Magnetic moments of NaLiNiF4 (P4122)

The starting structure is that of Li2FeF4 (P4122), with Fe replaced by Ni, and the Li on one of its sites replaced by Na.

VASP relaxed the atoms and the lattice in PBE+U, with PBE PAW potentials (Li_sv, F, Na_pv, Ni_pv), a 520 eV cutoff, Gaussian smearing of 0.05 eV, U = 6.2 eV on Ni d and 4×4×3 k-points along the computed cell's own vectors. r2SCAN was run once at that geometry, with no U, from the same starting spins. The spins are collinear and spin–orbit coupling is left out, so no moment has an orbital part. An atom's moment is the part within a sphere round it, so the atoms' moments needn't add up to the cell's. In a test, such moments on V to Ni lay typically 0.2 to 0.4 μB from measured ordered moments. In a test, a search of spin orders like the one below ended with antiparallel spins for three in four known antiferromagnets, and with parallel ones for seven in eight ferromagnets.

Computing times, on virtual CPUs of a shared Intel Xeon server
Method | k-points | Work | Runs | Total CPU time
PBE+U (VASP) | 4×4×3 | 1 cell of 28 atoms, relaxed | 4 | 3.6 h
r2SCAN (VASP) | 4×4×3 | 1 cell of 28 atoms, fixed geometry | 1 | 1.8 h
A total includes any relaxation, mostly from another method's geometry, and further runs for band edges, spin states, other properties or references, whose cells and meshes can differ.

The PBE+U formation energy is against the pure elements, each relaxed by the same method but with no U on Ni. It includes the fitted corrections of Wang et al. (2021) that the Materials Project uses: −0.462 eV for each F and −2.541 eV for each Ni. In a test on known compounds, such values lay typically 0.05 eV per atom from measured enthalpies, and over 0.18 in one case of ten. It doesn't show whether the crystal is stable against other compounds.

The crystal is tetragonal (P4122). Its 28-atom cell in fractional coordinates:
a, b, c = 6.254, 6.254, 8.784 Å; α, β, γ = 90°, 90°, 90°
Li 0.2655 0.5 0.75
Li 0.5 0.2655 0
Li 0.5 0.7345 0.5
Li 0.7345 0.5 0.25
F 0.0272 0.2397 0.768
F 0.0272 0.7603 0.732
F 0.2397 0.0272 0.982
F 0.2397 0.9728 0.518
F 0.2436 0.4607 0.9858
F 0.2436 0.5393 0.5142
F 0.4607 0.2436 0.7642
F 0.4607 0.7564 0.7358
F 0.5393 0.2436 0.2358
F 0.5393 0.7564 0.2642
F 0.7564 0.5393 0.4858
F 0.7564 0.4607 0.0142
F 0.7603 0.9728 0.482
F 0.7603 0.0272 0.018
F 0.9728 0.2397 0.232
F 0.9728 0.7603 0.268
Na 0.2558 0.2558 0.375
Na 0.2558 0.7442 0.125
Na 0.7442 0.2558 0.625
Na 0.7442 0.7442 0.875
Ni 0 0.252 0
Ni 0 0.748 0.5
Ni 0.252 0 0.75
Ni 0.748 0 0.25

Spin moments in μB, in the same order of atoms:
PBE+U: 0.00 0.00 0.00 0.00 0.04 0.04 0.04 0.04 0.03 0.03 0.03 0.03 0.03 0.03 0.03 0.03 0.04 0.04 0.04 0.04 0.00 0.00 0.00 0.00 1.84 1.84 1.84 1.84
r2SCAN: 0.00 0.00 0.00 0.00 0.07 0.07 0.07 0.07 0.04 0.04 0.04 0.04 0.04 0.04 0.04 0.04 0.07 0.07 0.07 0.07 0.00 0.00 0.00 0.00 1.76 1.76 1.76 1.76

Net spin moment of the 28-atom cell: PBE+U gives 8.00 μB, r2SCAN gives 8.00 μB
Formation energy: PBE+U gives −2.764 eV/atom
Volume: PBE+U gives 12.27 Å³ per atom

In PBE+U the state given has parallel spins, and a gap at the computed k-points. Its spins started with sizes of 3 μB on Ni. The crystal was first relaxed from a start with parallel spins, and two other patterns of signs were then tried at that geometry. The first state is the one given. The nearest other had antiparallel spins that cancel, and lay within 1 meV per atom of Ni of it, above or below. So small a difference leaves the true order open. The relaxation kept the symmetry of the atoms and their starting spins. Any distortions of under 0.02 Å were then averaged out.